Tetragonal SnSi11 from first principles

The starting structure is that of Si (Fd-3m), with 1/12 of the Si replaced by Sn in one ordered arrangement.

How was it computed?
The geometry is from PBEsol (VASP, 450 eV cutoff) under symmetry constraints. Single-point runs followed with G0W0@PBE (VASP). Values from the machine-learned potential PET-OMat-S follow a separate relaxation.

Computing times, on virtual CPUs of a shared server
Method | k-points | One run
PBEsol (VASP) | 6×6×2 | 62 s on 1 CPU
r2SCAN (VASP) | 6×6×2 | 2.4 min on 1 CPU
HSE06 (VASP) | 4×4×1 | 3.3 min on 2 CPUs
G0W0@PBE (VASP) | 3×3×1 | 12 min on 8 CPUs
PET-OMat-S | n/a | under 1 s on 1 CPU
One run is the wall time to compute the 12-atom cell from scratch, at fixed geometry with those k-points, plus any analysis of its bands, orbitals and charges, which differs between methods.

The G0W0@PBE gap is rough, as its k-mesh is coarse. The hardness isn't simulated, but is estimated as 0.151 times the shear modulus, by Teter's empirical rule. In tests on known covalent crystals, that was typically within 20% of the measured hardness, and at times 50% off. It leaves out the hardening of real samples by alloying, dopants and other defects.

What does the calculation predict?
Property | Method and value
Band gap (eV) | PBEsol gives 0.17, G0W0@PBE gives 0.76
Formation energy (eV/atom) | PBEsol gives 0.052, PET-OMat-S gives 0.052
Volume per atom (Å³) | PBEsol gives 21.09, PET-OMat-S gives 21.49
Bulk modulus (GPa) | PBEsol gives 88, PET-OMat-S gives 81
Vickers hardness estimate (GPa) | PBEsol gives 8.5, PET-OMat-S gives 8.1
Shear modulus (GPa) | PBEsol gives 56, PET-OMat-S gives 54

The PBEsol gap is so narrow that the bands may be crossed or inverted.

What is known of its stability?
At 0 K, PBEsol finds no imaginary vibration at the zone centre. In PBEsol it is unstable against its elements.

Where are the atoms?
Tetragonal, P-4m2 (No. 115), with a = 3.906 Å, c = 16.590 Å
Si 2g (1/2, 0, 0.0973), 2e (0, 0, 0.1769), 2g (0, 1/2, 0.2577), 2g (1/2, 0, 0.4193), 2f (1/2, 1/2, 0.3385), 1d (0, 0, 1/2)
Sn 1b (1/2, 1/2, 0)